Relaxed structures: ZnGeN2

Hydrostatic pressure was applied to ZnGeN2. The atoms and the lattice relaxed at each pressure.

ZnGeN2 (R3m), relaxed in PW91 (VASP):
{"group": "R3m", "cell": {"a": 3.234, "c": 16.002}, "sites": [["Ge", "3a", 0, 0, 0.4933], ["N", "3a", 0, 0, 0.38], ["N", "3a", 0, 0, 0.8722], ["Zn", "3a", 0, 0, 0.0046]]}

ZnGeN2 (R3m), relaxed in PBE (SIESTA):
{"group": "R3m", "cell": {"a": 3.24, "c": 16.008}, "sites": [["Ge", "3a", 0, 0, 0.507], ["N", "3a", 0, 0, 0.1275], ["N", "3a", 0, 0, 0.6202], ["Zn", "3a", 0, 0, 0.9953]]}

ZnGeN2 (R3m), at 3 GPa, relaxed in PBEsol (GPAW):
{"group": "R3m", "cell": {"a": 3.168, "c": 15.67}, "sites": [["Ge", "3a", 0, 0, 0.5063], ["N", "3a", 0, 0, 0.1273], ["N", "3a", 0, 0, 0.6205], ["Zn", "3a", 0, 0, 0.996]]}

ZnGeN2 (R3m), at 6 GPa, relaxed in PBEsol (GPAW):
{"group": "R3m", "cell": {"a": 3.151, "c": 15.586}, "sites": [["Ge", "3a", 0, 0, 0.5061], ["N", "3a", 0, 0, 0.1271], ["N", "3a", 0, 0, 0.6206], ["Zn", "3a", 0, 0, 0.9962]]}

ZnGeN2 (R3m), at 12 GPa, relaxed in PBEsol (GPAW):
{"group": "R3m", "cell": {"a": 3.121, "c": 15.438}, "sites": [["Ge", "3a", 0, 0, 0.4941], ["N", "3a", 0, 0, 0.3793], ["N", "3a", 0, 0, 0.8731], ["Zn", "3a", 0, 0, 0.0034]]}

ZnGeN2 (R3m), at 12 GPa, relaxed in PW91 (VASP):
{"group": "R3m", "cell": {"a": 3.161, "c": 15.636}, "sites": [["Ge", "3a", 0, 0, 0.5061], ["N", "3a", 0, 0, 0.127], ["N", "3a", 0, 0, 0.6204], ["Zn", "3a", 0, 0, 0.9965]]}

ZnGeN2 (R3m), at 12 GPa, relaxed in PBE (SIESTA):
{"group": "R3m", "cell": {"a": 3.163, "c": 15.639}, "sites": [["Ge", "3a", 0, 0, 0.4938], ["N", "3a", 0, 0, 0.3796], ["N", "3a", 0, 0, 0.873], ["Zn", "3a", 0, 0, 0.0036]]}
